Relaxed structures: Ag2ZnSiS2Te2

In Ag2ZnSiS2Te2, a fraction x of the Te atoms was replaced by Se. Every composition used one cell of 8 atoms with 2 of these sites, and the atoms and the lattice relaxed.

Ag2ZnSiS2Te2 (Fmm2), relaxed in r2SCAN-L (VASP):
{"group": "Fmm2", "cell": {"a": 7.83, "b": 8.358, "c": 12.417}, "sites": [["Ag", "8b", 0.25, 0.25, 0.0006], ["S", "8d", 0.2283, 0, 0.6164], ["Si", "4a", 0, 0, 0.7157], ["Te", "8c", 0, 0.2388, 0.8378], ["Zn", "4a", 0, 0, 0.2195]]}

Ag2ZnSiS2Te2 (Fmm2), relaxed in r2SCAN+SOC (our DFT code):
{"group": "Fmm2", "cell": {"a": 7.852, "b": 8.35, "c": 12.298}, "sites": [["Ag", "8b", 0.25, 0.25, 0.0007], ["S", "8d", 0.2284, 0, 0.6157], ["Si", "4a", 0, 0, 0.716], ["Te", "8c", 0, 0.2398, 0.8389], ["Zn", "4a", 0, 0, 0.2182]]}

Ag2ZnSiS2Te2 (Fmm2), relaxed in rev-vdW-DF2 (CP2K):
{"group": "Fmm2", "cell": {"a": 7.876, "b": 8.444, "c": 12.424}, "sites": [["Ag", "8b", 0.25, 0.25, 0.0028], ["S", "8d", 0.2284, 0, 0.6145], ["Si", "4a", 0, 0, 0.7158], ["Te", "8c", 0, 0.2396, 0.8388], ["Zn", "4a", 0, 0, 0.217]]}

Ag2ZnSiS2TeSe (Cm), relaxed in PBEsol (our DFT code):
{"group": "Cm", "cell": {"a": 8.038, "b": 7.58, "c": 7.228, "beta": 123.48}, "sites": [["Ag", "4b", 0.2501, 0.223, 0.0069], ["S", "4b", 0.3835, 0.2323, 0.7691], ["Se", "2a", 0.4105, 0, 0.3401], ["Si", "2a", 0.2866, 0, 0.5578], ["Te", "2a", 0.4134, 0.5, 0.3018], ["Zn", "2a", 0.2772, 0.5, 0.5583]]}

Ag2ZnSiS2TeSe (Cm), relaxed in r2SCAN-L (VASP):
{"group": "Cm", "cell": {"a": 8.055, "b": 7.618, "c": 7.393, "beta": 122.67}, "sites": [["Ag", "4b", 0.2485, 0.2782, 0.9901], ["S", "4b", 0.1205, 0.27, 0.2388], ["Se", "2a", 0.0878, 0.5, 0.6535], ["Si", "2a", 0.2134, 0.5, 0.4421], ["Te", "2a", 0.0825, 0, 0.6934], ["Zn", "2a", 0.2232, 0, 0.4429]]}

Ag2ZnSiS2TeSe (Cm), relaxed in r2SCAN+SOC (our DFT code):
{"group": "Cm", "cell": {"a": 8.054, "b": 7.632, "c": 7.345, "beta": 122.98}, "sites": [["Ag", "4b", 0.2479, 0.2778, 0.9901], ["S", "4b", 0.1194, 0.2695, 0.237], ["Se", "2a", 0.0889, 0.5, 0.6554], ["Si", "2a", 0.2132, 0.5, 0.4417], ["Te", "2a", 0.0841, 0, 0.695], ["Zn", "2a", 0.2242, 0, 0.4435]]}

Ag2ZnSiS2TeSe (Cm), relaxed in HSE06 (our DFT code):
{"group": "Cm", "cell": {"a": 8.094, "b": 7.688, "c": 7.369, "beta": 123.05}, "sites": [["Ag", "4b", 0.2455, 0.2691, 0.9892], ["S", "4b", 0.1191, 0.2712, 0.2386], ["Se", "2a", 0.0936, 0.5, 0.6586], ["Si", "2a", 0.2126, 0.5, 0.4414], ["Te", "2a", 0.0809, 0, 0.6892], ["Zn", "2a", 0.2287, 0, 0.445]]}

Ag2ZnSiS2TeSe (Cm), relaxed in rev-vdW-DF2 (CP2K):
{"group": "Cm", "cell": {"a": 8.138, "b": 7.637, "c": 7.402, "beta": 122.85}, "sites": [["Ag", "4b", 0.2472, 0.2157, 0.0073], ["S", "4b", 0.3803, 0.2312, 0.7658], ["Se", "2a", 0.4147, 0, 0.348], ["Si", "2a", 0.2882, 0, 0.5602], ["Te", "2a", 0.4176, 0.5, 0.3009], ["Zn", "2a", 0.2797, 0.5, 0.5549]]}

Ag2ZnSiS2Se2 (Fmm2), relaxed in r2SCAN-L (VASP):
{"group": "Fmm2", "cell": {"a": 7.518, "b": 7.776, "c": 12.376}, "sites": [["Ag", "8b", 0.25, 0.25, 0.4894], ["S", "8d", 0.2312, 0, 0.6223], ["Se", "8c", 0, 0.2351, 0.8356], ["Si", "4a", 0, 0, 0.7247], ["Zn", "4a", 0, 0, 0.2255]]}

Ag2ZnSiS2Se2 (Fmm2), relaxed in r2SCAN+SOC (our DFT code):
{"group": "Fmm2", "cell": {"a": 7.535, "b": 7.777, "c": 12.229}, "sites": [["Ag", "8b", 0.25, 0.25, 0.4894], ["S", "8d", 0.2313, 0, 0.6215], ["Se", "8c", 0, 0.2356, 0.8366], ["Si", "4a", 0, 0, 0.725], ["Zn", "4a", 0, 0, 0.225]]}
